RbCoInF6 (Imma)

The starting structure is that of CsMgInF6 (Imma), with Mg replaced by Co, and Cs replaced by Rb.

Method
VASP relaxed the atoms and the lattice in PBE+U, with PBE PAW potentials (F, Co, Rb_sv, In_d), a 520 eV cutoff, Gaussian smearing of 0.05 eV, U = 3.32 eV on Co d and 4×4×4 k-points along the computed cell's own vectors. r2SCAN was run once at that geometry, with no U, from the same starting spins. The spins are collinear and spin–orbit coupling is left out, so no moment has an orbital part. An atom's moment is the part within a sphere round it, so the atoms' moments needn't add up to the cell's. In a test, such moments on V to Ni lay typically 0.2 to 0.4 μB from measured ordered moments. In a test, a search of spin orders like the one below ended with antiparallel spins for three in four known antiferromagnets, and with parallel ones for seven in eight ferromagnets.

Computing times, on virtual CPUs of a shared Intel Xeon server
Method | k-points | Work | Runs | Total CPU time
PBE+U (VASP) | 4×4×4 | 1 cell of 18 atoms, relaxed | 6 | 5.4 h
r2SCAN (VASP) | 4×4×4 | 1 cell of 18 atoms, fixed geometry | 1 | 2.3 h
A total includes any relaxation, mostly from another method's geometry, and further runs for band edges, spin states, other properties or references, whose cells and meshes can differ.

The PBE+U formation energy is against the pure elements, each relaxed by the same method but with no U on Co. It includes the fitted corrections of Wang et al. (2021) that the Materials Project uses: −0.462 eV for each F and −1.638 eV for each Co. In a test on known compounds, such values lay typically 0.05 eV per atom from measured enthalpies, and over 0.18 in one case of ten. It doesn't show whether the crystal is stable against other compounds.

Results
Net spin moment of the 18-atom cell: PBE+U gives 0.00 μB, r2SCAN gives 0.00 μB
Formation energy: PBE+U gives −2.754 eV/atom
Volume: PBE+U gives 17.95 Å³ per atom

In PBE+U the state given has antiparallel spins that cancel, and a gap at the computed k-points. Its spins started with sizes of 4 μB on Co. The crystal was first relaxed from a start with parallel spins, and one other pattern of signs was then tried at that geometry. That lay 9 meV per atom of Co below the first state, so it was relaxed in its turn and is the one given. The first had parallel spins, with a net moment of 6.00 μB for this cell. So small a difference leaves the true order open. The relaxation kept the symmetry of the atoms and their starting spins. Any distortions of under 0.02 Å were then averaged out.

Structure
The crystal is orthorhombic (Imma). Its 18-atom cell in JSON:
{"lattice_angstrom": [[-3.7486, 3.9279, 5.4845], [3.7486, -3.9279, 5.4845], [3.7486, 3.9279, -5.4845]], "species": ["F", "F", "F", "F", "F", "F", "F", "F", "F", "F", "F", "F", "Co", "Co", "Rb", "Rb", "In", "In"], "fractional": [[0.5555, 0.3268, 0.6458], [0.8191, 0.6732, 0.7287], [0.4445, 0.0903, 0.7713], [0.1809, 0.9097, 0.8542], [0.4445, 0.6732, 0.3542], [0.1809, 0.3268, 0.2713], [0.5555, 0.9097, 0.2287], [0.8191, 0.0903, 0.1458], [0.829, 0.079, 0.75], [0.171, 0.921, 0.25], [0.5578, 0.3078, 0.25], [0.4422, 0.6922, 0.75], [0.5, 0.0, 0.0], [0.5, 0.5, 0.5], [0.822, 0.572, 0.25], [0.178, 0.428, 0.75], [0.5, 0.0, 0.5], [0.0, 0.0, 0.0]]}

Spin moments in μB, in the same order of atoms:
PBE+U: −0.02 −0.02 0.02 0.02 −0.02 −0.02 0.02 0.02 0.00 0.00 0.00 0.00 2.79 −2.79 0.00 0.00 0.00 0.00
r2SCAN: −0.02 −0.02 0.02 0.02 −0.02 −0.02 0.02 0.02 0.00 0.00 0.00 0.00 2.76 −2.76 0.00 0.00 0.00 0.00